Cd2GaNbO6 (P4/mmm)

Cd2GaNbO6 was derived from Pb2GaNbO6 (P4/mmm; itself made from PbTiO3 by substitution) by replacing Pb by Cd.

How was it computed?
The geometry is from PBE (VASP, 520 eV cutoff) under symmetry constraints. Values from the machine-learned potential SevenNet-l3i5 follow a separate relaxation.

Computing times, on virtual CPUs of a shared server
Method | k-points | One run
PBE (VASP) | 8×8×4 | 3.1 min on 1 CPU
SevenNet-l3i5 | n/a | under 1 s on 1 CPU
One run is the wall time to compute the 10-atom cell from scratch, at fixed geometry with those k-points, plus any analysis of its bands, orbitals and charges, which differs between methods.

A machine-learned potential finds that this structure, once disturbed, distorts and gains at least 163 meV per atom.

Where are the atoms?
data_Cd2GaNbO6
_symmetry_space_group_name_H-M 'P4/mmm'
_symmetry_Int_Tables_number 123
_cell_length_a 3.948
_cell_length_b 3.948
_cell_length_c 7.907
_cell_angle_alpha 90
_cell_angle_beta 90
_cell_angle_gamma 90
loop_
_atom_site_label
_atom_site_fract_x
_atom_site_fract_y
_atom_site_fract_z
O1 0 0.5 0
O2 0.5 0.5 0.2508
O3 0 0.5 0.5
Ga1 0.5 0.5 0
Nb1 0.5 0.5 0.5
Cd1 0 0 0.2016

Nb has 6 O at 1.97 Å.

What does the calculation predict?
Property | Method and value
Formation energy (eV/atom) | PBE gives −1.638, SevenNet-l3i5 gives −1.582
Volume per atom (Å³) | PBE gives 12.32, SevenNet-l3i5 gives 12.50

It has no band gap in PBE.

What is known of its stability?
At 0 K, SevenNet-l3i5 finds it unstable, with imaginary vibration at the zone centre (down to 149i cm⁻¹).